Relaxed structures: HfZr2NbO8

A uniaxial stress strained HfZr2NbO8 along [001]. Positive strain is tensile. The atoms and the rest of the lattice relaxed, so that the only stress is the imposed one.

HfZr2NbO8 (I-4), -1% uniaxial strain along [001], relaxed in PBE (VASP):
{"group": "I-4", "cell": {"a": 5.107, "c": 10.382}, "sites": [["Hf", "2a", 0, 0, 0], ["Nb", "2d", 0, 0.5, 0.75], ["O", "8g", 0.2269, 0.7314, 0.0971], ["O", "8g", 0.2356, 0.2628, 0.6537], ["Zr", "2b", 0, 0, 0.5], ["Zr", "2c", 0, 0.5, 0.25]]}

HfZr2NbO8 (I-4), -2% uniaxial strain along [001], relaxed in PBE (VASP):
{"group": "I-4", "cell": {"a": 5.113, "c": 10.277}, "sites": [["Hf", "2a", 0, 0, 0], ["Nb", "2d", 0, 0.5, 0.75], ["O", "8g", 0.2282, 0.7322, 0.0986], ["O", "8g", 0.2363, 0.2632, 0.6523], ["Zr", "2b", 0, 0, 0.5], ["Zr", "2c", 0, 0.5, 0.25]]}

HfZr2NbO8 (I-4), -3% uniaxial strain along [001], relaxed in PBE (VASP):
{"group": "I-4", "cell": {"a": 5.118, "c": 10.172}, "sites": [["Hf", "2a", 0, 0, 0], ["Nb", "2d", 0, 0.5, 0.75], ["O", "8g", 0.2294, 0.733, 0.1], ["O", "8g", 0.2363, 0.737, 0.8491], ["Zr", "2b", 0, 0, 0.5], ["Zr", "2c", 0, 0.5, 0.25]]}

HfZr2NbO8 (I-4), -3% uniaxial strain along [001], other dimensions held, relaxed in PBE (VASP):
{"group": "I-4", "cell": {"a": 5.102, "c": 10.172}, "sites": [["Hf", "2a", 0, 0, 0], ["Nb", "2d", 0, 0.5, 0.75], ["O", "8g", 0.2307, 0.7342, 0.1005], ["O", "8g", 0.2368, 0.7376, 0.8495], ["Zr", "2b", 0, 0, 0.5], ["Zr", "2c", 0, 0.5, 0.25]]}
